Relaxed structures: InAl5As6

In InAl5As6, every As atom was replaced by N or Sb. Each began in the structure of InAl5As6, and the atoms and the lattice relaxed within its symmetry.

InAl5As6 (R3), relaxed in LDA (ABINIT):
{"group": "R3", "cell": {"a": 6.946, "c": 19.794}, "sites": [["Al", "3a", 0, 0, 0.3319], ["Al", "3a", 0, 0, 0.6693], ["Al", "9b", 0.0001, 0.3293, 0.5001], ["As", "3a", 0, 0, 0.1307], ["As", "3a", 0, 0, 0.4558], ["As", "3a", 0, 0, 0.7937], ["As", "9b", 0.0189, 0.3365, 0.29], ["In", "3a", 0, 0, 0.0002]]}

InAl5As6 (R3), relaxed in HSE06 (VASP):
{"group": "R3", "cell": {"a": 7.017, "c": 19.987}, "sites": [["Al", "3a", 0, 0, 0.332], ["Al", "3a", 0, 0, 0.6691], ["Al", "9b", 0.0041, 0.3372, 0.1668], ["As", "3a", 0, 0, 0.1307], ["As", "3a", 0, 0, 0.456], ["As", "3a", 0, 0, 0.7936], ["As", "9b", 0.0193, 0.3363, 0.29], ["In", "3a", 0, 0, 0.0001]]}

InAl5N6 (R3), relaxed in r2SCAN (VASP):
{"group": "R3", "cell": {"a": 5.503, "c": 15.307}, "sites": [["Al", "3a", 0, 0, 0.3304], ["Al", "3a", 0, 0, 0.6686], ["Al", "9b", 0.0088, 0.338, 0.1664], ["In", "3a", 0, 0, 0.9967], ["N", "3a", 0, 0, 0.1354], ["N", "3a", 0, 0, 0.4559], ["N", "3a", 0, 0, 0.7964], ["N", "9b", 0.0368, 0.3373, 0.2898]]}

InAl5N6 (R3), relaxed in LDA (ABINIT):
{"group": "R3", "cell": {"a": 5.455, "c": 15.185}, "sites": [["Al", "3a", 0, 0, 0.3313], ["Al", "3a", 0, 0, 0.6697], ["Al", "9b", 0.0033, 0.3283, 0.5003], ["In", "3a", 0, 0, 0.0028], ["N", "3a", 0, 0, 0.2039], ["N", "3a", 0, 0, 0.5442], ["N", "3a", 0, 0, 0.8646], ["N", "9b", 0.0041, 0.3688, 0.0435]]}

InAl5N6 (R3), relaxed in HSE06 (VASP):
{"group": "R3", "cell": {"a": 5.498, "c": 15.285}, "sites": [["Al", "3a", 0, 0, 0.3315], ["Al", "3a", 0, 0, 0.6698], ["Al", "9b", 0.004, 0.3287, 0.5002], ["In", "3a", 0, 0, 0.0031], ["N", "3a", 0, 0, 0.2037], ["N", "3a", 0, 0, 0.5441], ["N", "3a", 0, 0, 0.8648], ["N", "9b", 0.0041, 0.369, 0.0434]]}

InAl5Sb6 (R3), relaxed in r2SCAN (VASP):
{"group": "R3", "cell": {"a": 7.62, "c": 21.76}, "sites": [["Al", "3a", 0, 0, 0.331], ["Al", "3a", 0, 0, 0.6677], ["Al", "9b", 0, 0.3299, 0.4998], ["In", "3a", 0, 0, 0.9997], ["Sb", "3a", 0, 0, 0.2067], ["Sb", "3a", 0, 0, 0.5438], ["Sb", "3a", 0, 0, 0.8704], ["Sb", "9b", 0.0026, 0.349, 0.0431]]}

InAl5Sb6 (R3), relaxed in PBEsol (VASP):
{"group": "R3", "cell": {"a": 7.598, "c": 21.678}, "sites": [["Al", "3a", 0, 0, 0.332], ["Al", "3a", 0, 0, 0.6692], ["Al", "9b", 0.0001, 0.3298, 0.5001], ["In", "3a", 0, 0, 0.0003], ["Sb", "3a", 0, 0, 0.1296], ["Sb", "3a", 0, 0, 0.456], ["Sb", "3a", 0, 0, 0.7935], ["Sb", "9b", 0.0152, 0.3363, 0.2903]]}

InAl5Sb6 (R3), relaxed in LDA (ABINIT):
{"group": "R3", "cell": {"a": 7.515, "c": 21.452}, "sites": [["Al", "3a", 0, 0, 0.3321], ["Al", "3a", 0, 0, 0.6692], ["Al", "9b", 0.0002, 0.3299, 0.5002], ["In", "3a", 0, 0, 0.0003], ["Sb", "3a", 0, 0, 0.1296], ["Sb", "3a", 0, 0, 0.456], ["Sb", "3a", 0, 0, 0.7934], ["Sb", "9b", 0.0152, 0.3362, 0.2903]]}

InAl5Sb6 (R3), relaxed in HSE06 (VASP):
{"group": "R3", "cell": {"a": 7.606, "c": 21.696}, "sites": [["Al", "3a", 0, 0, 0.331], ["Al", "3a", 0, 0, 0.6678], ["Al", "9b", 0.0001, 0.3299, 0.4998], ["In", "3a", 0, 0, 0.9998], ["Sb", "3a", 0, 0, 0.2066], ["Sb", "3a", 0, 0, 0.5438], ["Sb", "3a", 0, 0, 0.8704], ["Sb", "9b", 0.0027, 0.349, 0.043]]}
